Zn6SeSTe4 (I222)

Zn6SeSTe4 was modelled from Hg3SeTe2 (C2; itself made from HgTe by substitution) by replacing 50% of the Se by S in an ordered pattern, then replacing Hg by Zn.

HSE06: hybrid DFT (our DFT code), gave the structure
r2SCAN: meta-GGA DFT (our DFT code), relaxed for itself
PET-OMAD-S: machine-learned potential, relaxed for itself

Computing times, on virtual CPUs of a shared AMD EPYC server
Method | k-points | One run
HSE06 (our DFT code) | 8×5×8 | 2.8 min on 16 CPUs
r2SCAN (our DFT code) | 8×5×8 | 3.9 min on 2 CPUs
r2SCAN+rVV10 (our DFT code) | 8×5×8 | 2.2 min on 2 CPUs
PET-OMAD-S | n/a | under 1 s on 1 CPU
One run is the wall time to compute the 12-atom cell from scratch, at fixed geometry with those k-points, plus any analysis of its bands, orbitals and charges, which differs between methods.

Spin-orbit coupling is left out of the properties listed below, though the crystal holds Te. The formation energy's elemental references include the S8 molecule.

The crystal is orthorhombic (I222). Its primitive cell in fractional coordinates:
a, b, c = 4.256, 7.111, 10.311 Å; α, β, γ = 110.17°, 101.91°, 90°
S 0 0.5 0
Se 0.5 0 0
Te 0.0932 0.0917 0.6765
Te 0.5833 0.5848 0.6765
Te 0.4167 0.9083 0.3235
Te 0.9068 0.4152 0.3235
Zn 0.8335 0.8171 0.1498
Zn 0.3163 0.3326 0.1498
Zn 0.6837 0.1829 0.8502
Zn 0.1665 0.6674 0.8502
Zn 0.2509 0.7509 0.5018
Zn 0.7491 0.2491 0.4982

Property | HSE06 | r2SCAN | PET-OMAD-S
Band gap (eV) | 1.20 | 0.83 | n/a
Formation energy (eV/atom) | −0.515 | −0.479 | −0.353
Volume per atom (Å³) | 23.81 | 23.60 | 22.96
Bulk modulus (GPa) | n/a | n/a | 60
Harmonic-mean electron mass (m_e) | n/a | 0.097 | n/a

In HSE06 the gap is indirect. rVV10 in the program VASP disagrees on the band gap, giving 0.16 eV. PBEsol in our DFT code disagrees on the band gap, giving 0.35 eV. The hybrid DD-RSH-CAM+SOC in our DFT code has no result, as it needs a permittivity, and no sound one was reached.

At 0 K, PBEsol in our DFT code finds no imaginary vibration at the zone centre.